Computed properties of LaNiBP (P4/nmm)

The starting structure is that of LaNiBN (P4/nmm), with N replaced by P.

We optimised the atoms and lattice with plane-wave PBEsol, keeping the symmetry. For comparison we relaxed it with the machine-learned potential MACE-MPA-0 and r2SCAN.

Computing times, on virtual CPUs of a shared Intel Xeon (Granite Rapids) server
Method | k-points | One run
PBEsol | 9×9×5 | 57 s on 1 CPU
r2SCAN | 9×9×5 | 48 s on 1 CPU
MACE-MPA-0 | n/a | under 1 s on 1 CPU
One run is the wall time to compute the 8-atom cell from scratch, at fixed geometry with those k-points, plus any analysis of its bands, orbitals and charges, which differs between methods.

The density of states is a broadened average over interpolated bands, and can be 20% or more from the value at the Fermi level itself. The properties listed below are for a state with no moment on Ni. The formation energy's elemental references include orthorhombic P.

{"space_group": "P4/nmm (No. 129, origin choice 1)", "abc_angstrom": [4.031, 4.031, 7.875], "angles": [90, 90, 90], "sites": [["B", "2c", 0, 0.5, 0.4111], ["P", "2c", 0, 0.5, 0.1652], ["Ni", "2b", 0, 0, 0.5], ["La", "2c", 0.5, 0, 0.2067]]}

At 0 K, PBEsol finds no imaginary vibration at the zone centre.

Property | PBEsol | MACE-MPA-0 | r2SCAN
Formation energy (eV/atom) | −0.747 | −0.738 | −0.798
Volume per atom (Å³) | 16.00 | 16.73 | 16.62
Bulk modulus (GPa) | 115 | 100 | n/a
Density of states at E_F (states/eV per atom) | 0.35 | n/a | 0.30
Shear modulus (GPa) | 49 | 38 | n/a
Highest phonon at Γ (cm⁻¹) | 647 | 542 | n/a

It has no band gap in PBEsol.